Relaxed structures: NiSi

Films of NiSi with (100) faces were cut to different thicknesses. Each has the bulk's composition, and bare surfaces. The in-plane lattice was held at the bulk's, and all atoms relaxed.

The (100) surface of NiSi (Pnma), 13.0 Å film, relaxed in PBE:
20
Lattice="3.3381 0 0 0 5.6371 0 0 0 25.2495" pbc="T T F"
Si 2.504 3.279 6.582
Ni 2.504 1.108 7.419
Ni 0.835 4.594 7.479
Si 0.835 2.323 8.29
Si 2.504 5.178 9.063
Ni 2.504 1.756 10.007
Ni 0.835 3.852 10.062
Si 0.835 0.435 10.932
Si 2.504 3.28 11.703
Ni 2.504 1.051 12.567
Ni 0.835 4.586 12.682
Si 0.835 2.357 13.546
Si 2.504 5.202 14.317
Ni 2.504 1.785 15.188
Ni 0.835 3.881 15.242
Si 0.835 0.459 16.187
Si 2.504 3.314 16.959
Ni 2.504 1.043 17.77
Ni 0.835 4.529 17.831
Si 0.835 2.358 18.668
